Relaxed structures: TaSi2C3

A uniaxial stress strained TaSi2C3 along [0001]. Positive strain is tensile. Indices refer to the conventional cell of the ordered crystal (P3m1). The atoms and the rest of the lattice relaxed, so that the only stress is the imposed one.

TaSi2C3 (P3m1), -1.5% uniaxial strain along [0001], relaxed in PBEsol (VASP):
{"group": "P3m1", "cell": {"a": 3.167, "c": 7.925}, "sites": [["C", "1a", 0, 0, 0.4996], ["C", "1b", "1/3", "2/3", 0.1902], ["C", "1c", "2/3", "1/3", 0.8096], ["Si", "1a", 0, 0, 0.2582], ["Si", "1c", "2/3", "1/3", 0.5709], ["Ta", "1b", "1/3", "2/3", 0.9215]]}

TaSi2C3 (P3m1), +1.5% uniaxial strain along [0001], relaxed in PBEsol (VASP):
{"group": "P3m1", "cell": {"a": 3.149, "c": 8.167}, "sites": [["C", "1a", 0, 0, 0.4991], ["C", "1b", "1/3", "2/3", 0.1891], ["C", "1c", "2/3", "1/3", 0.808], ["Si", "1a", 0, 0, 0.2597], ["Si", "1c", "2/3", "1/3", 0.5717], ["Ta", "1b", "1/3", "2/3", 0.9224]]}

TaSi2C3 (P3m1), +3% uniaxial strain along [0001], relaxed in PBEsol (VASP):
{"group": "P3m1", "cell": {"a": 3.141, "c": 8.287}, "sites": [["C", "1a", 0, 0, 0.4991], ["C", "1b", "1/3", "2/3", 0.1887], ["C", "1c", "2/3", "1/3", 0.8075], ["Si", "1a", 0, 0, 0.2601], ["Si", "1c", "2/3", "1/3", 0.5719], ["Ta", "1b", "1/3", "2/3", 0.9227]]}

TaSi2C3 (P3m1), +3% uniaxial strain along [0001], other dimensions held, relaxed in PBEsol (VASP):
{"group": "P3m1", "cell": {"a": 3.157, "c": 8.287}, "sites": [["C", "1a", 0, 0, 0.4992], ["C", "1b", "1/3", "2/3", 0.1886], ["C", "1c", "2/3", "1/3", 0.8081], ["Si", "1a", 0, 0, 0.2598], ["Si", "1c", "2/3", "1/3", 0.572], ["Ta", "1b", "1/3", "2/3", 0.9223]]}
